Relaxed structures: PbSnTe2

Films of PbSnTe2 with (11-20) faces were cut to different thicknesses. Each has the bulk's composition, and bare surfaces. Indices refer to the conventional cell of the ordered crystal (R3m). The in-plane lattice was held at the bulk's, and all atoms relaxed.

The (11-20) surface of PbSnTe2 (R3m), 4.4 Å film, relaxed in HSE06 (VASP):
8
Lattice="8.5443 0.0653 0 -2.3694 7.327 0 0 0 15.2002" pbc="T T F"
Sn 3.218 3.003 6.618
Pb 7.533 3.162 6.567
Te -0.161 6.129 6.618
Te 4.059 5.931 6.706
Te 5.243 2.268 8.494
Te 1.023 2.466 8.582
Sn 2.034 6.667 8.582
Pb 6.348 6.826 8.633

The (11-20) surface of PbSnTe2 (R3m), 4.4 Å film, relaxed in PBEsol (VASP):
8
Lattice="8.2591 0.003 0 -2.3431 7.2458 0 0 0 15.2002" pbc="T T F"
Te 4.125 5.393 6.562
Sn 3.207 2.365 6.693
Pb 6.882 3.604 6.674
Te -0.185 6.513 6.704
Te 0.986 2.89 8.496
Sn 2.036 5.988 8.507
Pb 5.711 7.227 8.526
Te 5.296 1.771 8.638

The (11-20) surface of PbSnTe2 (R3m), 4.4 Å film, relaxed in r2SCAN (VASP):
8
Lattice="8.6183 0.0849 0 -2.3732 7.3388 0 0 0 15.2002" pbc="T T F"
Sn 3.251 3.034 6.624
Pb 7.611 3.175 6.572
Te -0.148 6.126 6.607
Te 4.103 5.966 6.7
Te 5.289 2.297 8.5
Te 1.038 2.457 8.593
Sn 2.065 6.704 8.576
Pb 6.425 6.845 8.628

The (11-20) surface of PbSnTe2 (R3m), 6.6 Å film, relaxed in HSE06 (VASP):
12
Lattice="8.5443 0.0653 0 -2.3694 7.327 0 0 0 17.4003" pbc="T T F"
Pb 6.981 3.957 6.459
Te 4.349 5.307 6.483
Te -0.178 6.488 6.545
Sn 3.387 2.582 6.732
Te 5.473 1.815 8.7
Te 1.173 2.982 8.7
Sn 1.934 6.007 8.7
Pb -2.256 7.141 8.7
Sn 3.387 2.582 10.669
Pb 6.981 3.957 10.941
Te 4.349 5.307 10.917
Te -0.178 6.488 10.855

The (11-20) surface of PbSnTe2 (R3m), 6.6 Å film, relaxed in PBEsol (VASP):
12
Lattice="8.2591 0.003 0 -2.3431 7.2458 0 0 0 17.4003" pbc="T T F"
Te 4.104 5.241 6.527
Te -0.134 6.476 6.515
Pb 6.763 3.867 6.608
Sn 3.199 2.467 6.729
Te 5.268 1.666 8.7
Te 1.003 2.926 8.7
Sn 1.924 5.925 8.7
Pb -2.233 7.007 8.7
Sn 3.199 2.467 10.672
Pb 6.763 3.867 10.792
Te 4.104 5.241 10.873
Te -0.134 6.476 10.885

The (11-20) surface of PbSnTe2 (R3m), 6.6 Å film, relaxed in r2SCAN (VASP):
12
Lattice="8.6183 0.0849 0 -2.3732 7.3388 0 0 0 17.4003" pbc="T T F"
Pb 7.028 3.981 6.48
Te 4.388 5.341 6.478
Te -0.159 6.482 6.537
Sn 3.425 2.603 6.706
Te 5.492 1.802 8.7
Te 1.222 2.988 8.7
Sn 1.972 6.035 8.7
Pb -2.218 7.183 8.7
Sn 3.425 2.603 10.694
Pb 7.028 3.981 10.921
Te 4.388 5.341 10.922
Te -0.159 6.482 10.863

The (11-20) surface of PbSnTe2 (R3m), 8.8 Å film, relaxed in HSE06 (VASP):
16
Lattice="8.5443 0.0653 0 -2.3694 7.327 0 0 0 19.6005" pbc="T T F"
Pb 7.119 3.907 6.521
Te -0.155 6.542 6.498
Te 4.367 5.322 6.636
Sn 3.277 2.578 6.7
Pb -2.217 7.226 8.527
Te 5.286 1.739 8.583
Te 0.953 2.943 8.6
Sn 2.124 6.129 8.597
Sn 3.308 2.465 11.003
Te 4.101 5.402 11.017
Te -0.232 6.606 11.001
Pb -1.032 3.563 11.073
Sn 2.092 6.242 12.9
Te 5.552 1.659 12.964
Pb 8.304 0.244 13.08
Te 1.03 2.879 13.102

The (11-20) surface of PbSnTe2 (R3m), 8.8 Å film, relaxed in PBEsol (VASP):
16
Lattice="8.2591 0.003 0 -2.3431 7.2458 0 0 0 19.6005" pbc="T T F"
Te -0.158 6.512 6.533
Pb 6.822 3.758 6.571
Te 4.152 5.29 6.566
Sn 3.172 2.45 6.751
Pb 5.913 7.121 8.521
Te 5.248 1.712 8.639
Te 0.931 2.929 8.646
Sn 1.978 5.979 8.599
Sn 3.15 2.357 11.002
Te 4.076 5.335 10.962
Te -0.241 6.552 10.954
Pb 7.085 3.498 11.08
Sn 2 6.073 12.849
Pb 7.994 0.135 13.029
Te 5.324 1.667 13.035
Te 1.013 2.89 13.067

The (11-20) surface of PbSnTe2 (R3m), 8.8 Å film, relaxed in r2SCAN (VASP):
16
Lattice="8.6183 0.0849 0 -2.3732 7.3388 0 0 0 19.6005" pbc="T T F"
Pb 7.188 3.924 6.525
Te -0.143 6.541 6.491
Te 4.413 5.357 6.636
Sn 3.311 2.611 6.679
Pb -2.197 7.237 8.534
Te 5.311 1.751 8.574
Te 0.97 2.944 8.588
Sn 2.162 6.153 8.587
Sn 3.349 2.483 11.013
Te 4.124 5.42 11.027
Te -0.216 6.614 11.013
Pb -1.01 3.568 11.067
Sn 2.124 6.281 12.921
Te 5.6 1.687 12.964
Pb 8.375 0.255 13.076
Te 1.043 2.872 13.109
